Crystal record: Zr4HfWPd2Si8 (Cm)

This crystal was built from Zr2TiPtSi4 (Pm; itself made from TiSi by substitution) by replacing Ti by Hf, then replacing Pt by Pd, then replacing 50% of the Hf by W in an ordered pattern.

We optimised the atoms and lattice with plane-wave r2SCAN in VASP, keeping the symmetry. For comparison we relaxed it with PBEsol (VASP) and the machine-learned potential SevenNet-0.

Computing times, on virtual CPUs of a shared Intel Xeon server
Method | k-points | One run
r2SCAN (VASP) | 5×5×5 | 3.4 min on 8 CPUs
PBEsol (VASP) | 5×5×5 | 4.2 min on 4 CPUs
LAK (VASP) | 5×5×5 | 5.7 min on 4 CPUs
SevenNet-0 | n/a | under 1 s on 1 CPU
One run is the wall time to compute the 16-atom cell from scratch, at fixed geometry with those k-points, plus any analysis of its bands, orbitals and charges, which differs between methods.

The density of states is a broadened average over interpolated bands, and can be 20% or more from the value at the Fermi level itself.

The crystal is monoclinic (Cm). Its primitive cell in extended XYZ format, in Å:
16
Lattice="-5.2706 3.7644 0.2091 5.2706 3.7644 -0.2091 0.4332 -3.7644 -6.5947" pbc="T T T"
Si -0.326 1.846 -3.437
Si 4.945 1.918 -3.647
Si 1.196 3.764 -2.916
Si 1.089 0 -2.836
Si 1.706 3.764 -0.19
Si -3.013 0 -6.455
Si -2.024 1.812 -0.355
Si -2.024 5.717 -0.355
W 3.618 3.764 -2.348
Hf -1.569 3.764 -2.094
Zr -2.928 1.909 -4.464
Zr 2.343 1.856 -4.673
Zr -0.372 0 -5.409
Zr -0.351 3.764 -5.339
Pd 0.372 5.722 -0.822
Pd 0.372 1.807 -0.822

Method | Formation energy (eV/atom) | Volume per atom (Å³) | Bulk modulus (GPa) | Density of states within 0.4 eV of E_F (states/eV per atom)
r2SCAN | −0.557 | 16.31 | n/a | 0.43
PBEsol | −0.636 | 16.02 | n/a | 0.46
SevenNet-0 | −0.655 | 16.35 | 146 | n/a

It has no band gap in r2SCAN.

At 0 K, SevenNet-0 finds no imaginary vibration in a supercell of 64 atoms. Its r2SCAN energy of mixing from Zr2HfPdSi4 and Zr2WPdSi4 in the Pm structure is +31 meV/atom.